Relaxed structures: C23H6F10O2S2

Hydrostatic pressure was applied to C23H6F10O2S2. The atoms and the lattice relaxed at each pressure.

C23H6F10O2S2 (P-1), relaxed in rVV10:
{"group": "P-1", "cell": {"a": 8.793, "b": 9.435, "c": 12.84, "alpha": 70.51, "beta": 77.17, "gamma": 80.77}, "sites": [["C", "2i", 0.0079, 0.7318, 0.2406], ["C", "2i", 0.0206, 0.7611, 0.1235], ["C", "2i", 0.0497, 0.3212, 0.9219], ["C", "2i", 0.0743, 0.8238, 0.2875], ["C", "2i", 0.0776, 0.3922, 0.6922], ["C", "2i", 0.1341, 0.4415, 0.8514], ["C", "2i", 0.1373, 0.9626, 0.2313], ["C", "2i", 0.146, 0.4777, 0.7358], ["C", "2i", 0.1707, 0.924, 0.4148], ["C", "2i", 0.1901, 0.0184, 0.3038], ["C", "2i", 0.2342, 0.988, 0.482], ["C", "2i", 0.2692, 0.1565, 0.2926], ["C", "2i", 0.2745, 0.3976, 0.16], ["C", "2i", 0.2914, 0.1247, 0.4139], ["C", "2i", 0.345, 0.1155, 0.5855], ["C", "2i", 0.3531, 0.1975, 0.4715], ["C", "2i", 0.3548, 0.0888, 0.7864], ["C", "2i", 0.398, 0.1583, 0.6696], ["C", "2i", 0.4017, 0.1325, 0.8668], ["C", "2i", 0.4399, 0.3231, 0.1702], ["C", "2i", 0.4564, 0.6778, 0.281], ["C", "2i", 0.4959, 0.2761, 0.64], ["C", "2i", 0.4974, 0.25, 0.8334], ["F", "2i", 0.0378, 0.2834, 0.0346], ["F", "2i", 0.1003, 0.4298, 0.5786], ["F", "2i", 0.1042, 0.8732, 0.0493], ["F", "2i", 0.2072, 0.5198, 0.8938], ["F", "2i", 0.2289, 0.593, 0.6662], ["F", "2i", 0.2606, 0.9747, 0.8247], ["F", "2i", 0.3517, 0.064, 0.9774], ["F", "2i", 0.3644, 0.5623, 0.3153], ["F", "2i", 0.4498, 0.6506, 0.4693], ["F", "2i", 0.4568, 0.7056, 0.0893], ["H", "2i", 0.1417, 0.0204, 0.1424], ["H", "2i", 0.2432, 0.4006, 0.0811], ["H", "2i", 0.2544, 0.5106, 0.1694], ["H", "2i", 0.3989, 0.3067, 0.4341], ["H", "2i", 0.4783, 0.6598, 0.9098], ["H", "2i", 0.4902, 0.3553, 0.2294], ["O", "2i", 0.1765, 0.2986, 0.254], ["O", "2i", 0.4135, 0.1647, 0.2136], ["S", "2i", 0.0829, 0.7667, 0.4324], ["S", "2i", 0.2562, 0.9464, 0.6186]]}

C23H6F10O2S2 (P-1), at 1 GPa, relaxed in rVV10:
{"group": "P-1", "cell": {"a": 8.513, "b": 9.364, "c": 12.698, "alpha": 69.05, "beta": 78.2, "gamma": 80.53}, "sites": [["C", "2i", 0.0023, 0.7288, 0.2423], ["C", "2i", 0.0187, 0.7565, 0.1238], ["C", "2i", 0.052, 0.3276, 0.9218], ["C", "2i", 0.0687, 0.8228, 0.2888], ["C", "2i", 0.0872, 0.3955, 0.6885], ["C", "2i", 0.1333, 0.9637, 0.2304], ["C", "2i", 0.1395, 0.4488, 0.8494], ["C", "2i", 0.1549, 0.4833, 0.732], ["C", "2i", 0.168, 0.9226, 0.4173], ["C", "2i", 0.1879, 0.0192, 0.3036], ["C", "2i", 0.2336, 0.986, 0.4854], ["C", "2i", 0.2696, 0.1584, 0.2915], ["C", "2i", 0.2768, 0.4039, 0.1543], ["C", "2i", 0.2926, 0.1246, 0.415], ["C", "2i", 0.3478, 0.1133, 0.5896], ["C", "2i", 0.3556, 0.0865, 0.7932], ["C", "2i", 0.3565, 0.1974, 0.473], ["C", "2i", 0.4011, 0.1568, 0.6746], ["C", "2i", 0.4019, 0.132, 0.8742], ["C", "2i", 0.4463, 0.327, 0.1699], ["C", "2i", 0.4507, 0.6768, 0.2762], ["C", "2i", 0.4992, 0.7496, 0.16], ["C", "2i", 0.4995, 0.7232, 0.356], ["F", "2i", 0.037, 0.2904, 0.0364], ["F", "2i", 0.1064, 0.8689, 0.0482], ["F", "2i", 0.1165, 0.4295, 0.5736], ["F", "2i", 0.2139, 0.5296, 0.8908], ["F", "2i", 0.2422, 0.5988, 0.6611], ["F", "2i", 0.2588, 0.9711, 0.8324], ["F", "2i", 0.3473, 0.0647, 0.9865], ["F", "2i", 0.3558, 0.56, 0.3121], ["F", "2i", 0.4448, 0.648, 0.4671], ["F", "2i", 0.4537, 0.7053, 0.0812], ["H", "2i", 0.1373, 0.0227, 0.1396], ["H", "2i", 0.2468, 0.4064, 0.0737], ["H", "2i", 0.255, 0.5189, 0.1609], ["H", "2i", 0.4036, 0.3082, 0.434], ["H", "2i", 0.4674, 0.6547, 0.9092], ["H", "2i", 0.496, 0.357, 0.232], ["O", "2i", 0.1746, 0.3038, 0.2491], ["O", "2i", 0.4184, 0.1664, 0.2139], ["S", "2i", 0.0771, 0.7642, 0.4365], ["S", "2i", 0.2564, 0.9423, 0.6247]]}

C23H6F10O2S2 (P-1), at 2 GPa, relaxed in rVV10:
{"group": "P-1", "cell": {"a": 8.245, "b": 9.39, "c": 12.618, "alpha": 111.78, "beta": 94.26, "gamma": 99.3}, "sites": [["C", "2i", 0.0002, 0.0281, 0.7557], ["C", "2i", 0.0193, 0.118, 0.8753], ["C", "2i", 0.0504, 0.7508, 0.0774], ["C", "2i", 0.0658, 0.8865, 0.7085], ["C", "2i", 0.091, 0.9151, 0.3133], ["C", "2i", 0.1325, 0.8045, 0.7678], ["C", "2i", 0.1381, 0.6991, 0.1498], ["C", "2i", 0.1566, 0.7817, 0.2684], ["C", "2i", 0.1666, 0.658, 0.5783], ["C", "2i", 0.188, 0.6759, 0.6936], ["C", "2i", 0.2338, 0.5262, 0.5099], ["C", "2i", 0.2709, 0.5491, 0.7065], ["C", "2i", 0.2747, 0.443, 0.847], ["C", "2i", 0.2949, 0.4593, 0.5821], ["C", "2i", 0.351, 0.294, 0.4066], ["C", "2i", 0.3583, 0.1148, 0.202], ["C", "2i", 0.3603, 0.3283, 0.5248], ["C", "2i", 0.4039, 0.9862, 0.1216], ["C", "2i", 0.4049, 0.1643, 0.3217], ["C", "2i", 0.4454, 0.0533, 0.7253], ["C", "2i", 0.4502, 0.5009, 0.8302], ["C", "2i", 0.495, 0.9257, 0.6461], ["C", "2i", 0.4955, 0.098, 0.8428], ["F", "2i", 0.0337, 0.6752, 0.9615], ["F", "2i", 0.1084, 0.0785, 0.9506], ["F", "2i", 0.1259, 0.9973, 0.429], ["F", "2i", 0.2111, 0.5746, 0.1075], ["F", "2i", 0.2457, 0.7338, 0.3384], ["F", "2i", 0.259, 0.1907, 0.1616], ["F", "2i", 0.3465, 0.938, 0.0081], ["F", "2i", 0.3484, 0.1331, 0.687], ["F", "2i", 0.4401, 0.8893, 0.5337], ["F", "2i", 0.4504, 0.2227, 0.9219], ["H", "2i", 0.1368, 0.8361, 0.8597], ["H", "2i", 0.2435, 0.5228, 0.9275], ["H", "2i", 0.2507, 0.3231, 0.8425], ["H", "2i", 0.4083, 0.2574, 0.5653], ["H", "2i", 0.4617, 0.4392, 0.0901], ["H", "2i", 0.4985, 0.5917, 0.2319], ["O", "2i", 0.1714, 0.4474, 0.7501], ["O", "2i", 0.4233, 0.6169, 0.7847], ["S", "2i", 0.0727, 0.7969, 0.5591], ["S", "2i", 0.2571, 0.4285, 0.3692]]}

C23H6F10O2S2 (P-1), at 2 GPa, relaxed in r2SCAN+D3(BJ):
{"group": "P-1", "cell": {"a": 8.252, "b": 9.352, "c": 12.587, "alpha": 68.21, "beta": 78.7, "gamma": 80.61}, "sites": [["C", "2i", 0.0003, 0.7287, 0.2439], ["C", "2i", 0.0193, 0.7574, 0.1246], ["C", "2i", 0.0504, 0.327, 0.9216], ["C", "2i", 0.0665, 0.8227, 0.2907], ["C", "2i", 0.0915, 0.3957, 0.6867], ["C", "2i", 0.1327, 0.9637, 0.231], ["C", "2i", 0.1391, 0.4492, 0.849], ["C", "2i", 0.1579, 0.4839, 0.7309], ["C", "2i", 0.1676, 0.9213, 0.4194], ["C", "2i", 0.1886, 0.0185, 0.3044], ["C", "2i", 0.2343, 0.9845, 0.4878], ["C", "2i", 0.271, 0.1581, 0.2916], ["C", "2i", 0.2742, 0.4041, 0.155], ["C", "2i", 0.2951, 0.1233, 0.416], ["C", "2i", 0.3497, 0.1122, 0.5916], ["C", "2i", 0.357, 0.0864, 0.7957], ["C", "2i", 0.3595, 0.1963, 0.4738], ["C", "2i", 0.403, 0.1336, 0.8762], ["C", "2i", 0.4035, 0.1566, 0.6764], ["C", "2i", 0.4474, 0.6743, 0.2762], ["C", "2i", 0.4482, 0.3286, 0.1711], ["C", "2i", 0.4968, 0.7218, 0.3556], ["C", "2i", 0.4972, 0.7469, 0.1592], ["F", "2i", 0.0328, 0.2896, 0.0359], ["F", "2i", 0.108, 0.8696, 0.0496], ["F", "2i", 0.1249, 0.4282, 0.5726], ["F", "2i", 0.212, 0.5302, 0.8903], ["F", "2i", 0.2473, 0.5987, 0.6614], ["F", "2i", 0.2593, 0.9717, 0.8357], ["F", "2i", 0.3471, 0.0681, 0.9883], ["F", "2i", 0.3522, 0.5577, 0.3131], ["F", "2i", 0.443, 0.6463, 0.4664], ["F", "2i", 0.4532, 0.7016, 0.0811], ["H", "2i", 0.1362, 0.0232, 0.1396], ["H", "2i", 0.2441, 0.4081, 0.0736], ["H", "2i", 0.2504, 0.518, 0.1619], ["H", "2i", 0.4077, 0.307, 0.434], ["H", "2i", 0.464, 0.6496, 0.9083], ["H", "2i", 0.4985, 0.3569, 0.2343], ["O", "2i", 0.1723, 0.3015, 0.249], ["O", "2i", 0.421, 0.1688, 0.214], ["S", "2i", 0.0746, 0.7639, 0.4387], ["S", "2i", 0.2567, 0.9418, 0.6277]]}
